Relaxed structures: PuTe2

One point defect at a time was put into PuTe2: Te vacancy (5-fold site); Pu-on-Te antisite (5-fold site); Pu vacancy. The perfect cell has 24 atoms. In each cell the atoms and the lattice relaxed.

A neutral Te vacancy (5-fold site) in PuTe2 (P4/nmm), 24-atom cell, spin-polarized, relaxed in r2SCAN:
{"group": "I4mm", "cell": {"a": 9.057, "c": 17.91}, "sites": [["Pu", "2a", 0, 0, 0.114], ["Pu", "2a", 0, 0, 0.6192], ["Pu", "4b", 0, 0.5, 0.1128], ["Pu", "8c", 0.2365, 0.2365, 0.885], ["Te", "2a", 0, 0, 0.9342], ["Te", "4b", 0, 0.5, 0.4313], ["Te", "8c", 0.2434, 0.2434, 0.5651], ["Te", "8d", 0, 0.2448, 0.2546], ["Te", "8d", 0, 0.2524, 0.7487]]}
